Cubic Er2Mn2O7 from first principles

The starting structure is Materials Project mp-19256.

VASP relaxed the atoms and the lattice in PBE+U, with PBE PAW potentials (O, Mn_pv, Er_3), a 520 eV cutoff, Gaussian smearing of 0.05 eV, U = 3.9 eV on Mn d and 4×4×4 k-points along the computed cell's own vectors. r2SCAN was run once at that geometry, with no U, from the same starting spins. The spins are collinear and spin–orbit coupling is left out, so no moment has an orbital part. An atom's moment is the part within a sphere round it, so the atoms' moments needn't add up to the cell's. In a test, such moments on V to Ni lay typically 0.2 to 0.4 μB from measured ordered moments. In a test, a search of spin orders like the one below ended with antiparallel spins for three in four known antiferromagnets, and with parallel ones for seven in eight ferromagnets.

Computing times, on virtual CPUs of a shared server
Method | k-points | Work | Runs | Total CPU time
PBE+U (VASP) | 4×4×4 | 1 cell of 22 atoms, relaxed | 3 | 60 min
r2SCAN (VASP) | 4×4×4 | 1 cell of 22 atoms, fixed geometry | 1 | 28 min
A total includes any relaxation, mostly from another method's geometry, and further runs for band edges, spin states, other properties or references, whose cells and meshes can differ.

The 4f electrons of Er are frozen in the core, as in Er³⁺, so no computed moment includes theirs. By Hund's rules the free ion has 9 μB, from spin and orbit together, and a crystal's field can lower that. The PBE+U formation energy is against the pure elements, each relaxed by the same method but with no U on Mn. It includes the fitted corrections of Wang et al. (2021) that the Materials Project uses: −0.687 eV for each O and −1.668 eV for each Mn. In a test on known compounds, such values lay typically 0.05 eV per atom from measured enthalpies, and over 0.18 in one case of ten. It doesn't show whether the crystal is stable against other compounds.

The crystal is cubic (Fd-3m). Its 22-atom cell in extended XYZ format, in Å:
22
Lattice="0 4.9837 4.9837 4.9837 0 4.9837 4.9837 4.9837 0" pbc="T T T"
O 4.984 4.984 2.927
O 7.475 7.475 5.419
O 4.984 7.04 4.984
O 2.927 4.984 4.984
O 7.04 4.984 4.984
O 4.984 2.927 4.984
O 7.475 5.419 7.475
O 7.475 9.532 7.475
O 2.492 2.492 2.492
O 0 0 0
O 4.984 4.984 7.04
O 7.475 7.475 9.532
O 9.532 7.475 7.475
O 5.419 7.475 7.475
Mn 6.23 6.23 6.23
Mn 6.23 3.738 3.738
Mn 3.738 3.738 6.23
Mn 3.738 6.23 3.738
Er 1.246 1.246 1.246
Er 1.246 3.738 3.738
Er 3.738 3.738 1.246
Er 3.738 1.246 3.738

Spin moments in μB, without the 4f electrons of Er, in the same order of atoms:
PBE+U: −0.08 −0.08 −0.08 −0.08 −0.08 −0.08 −0.08 −0.08 −0.01 −0.01 −0.08 −0.08 −0.08 −0.08 3.19 3.19 3.19 3.19 0.04 0.04 0.04 0.04
r2SCAN: −0.02 −0.02 −0.02 −0.02 −0.02 −0.02 −0.02 −0.02 0.00 0.00 −0.02 −0.02 −0.02 −0.02 2.97 2.97 2.97 2.97 0.05 0.05 0.05 0.05

Property | Method and value
Net spin moment of the 22-atom cell, without the 4f electrons of Er | PBE+U gives 12.00 μB, r2SCAN gives 12.00 μB
Formation energy | PBE+U gives −2.922 eV/atom
Volume | PBE+U gives 11.25 Å³ per atom

In PBE+U the state given has parallel spins, and a gap at the computed k-points. Its spins started with sizes of 5 μB on Mn. The crystal was first relaxed from a start with parallel spins, and two other patterns of signs were then tried at that geometry. The first state is the one given. The nearest other had antiparallel spins that don't cancel, with a net moment of 6.00 μB for this cell, and lay 17 meV per atom of Mn above it. An order that wasn't tried may lie lower. The relaxation kept the symmetry of the atoms and their starting spins. Any distortions of under 0.02 Å were then averaged out.

The measured lattice constant a is 9.875 Å (quoted by Subramanian et al., 1996; the middle of 3 reports), while PBE+U gives 9.967 Å. The measured saturation moment per atom is 1.718 μB at 2 K (quoted by Dwivedi, 2024; one of 2 reports; it includes the orbital moment).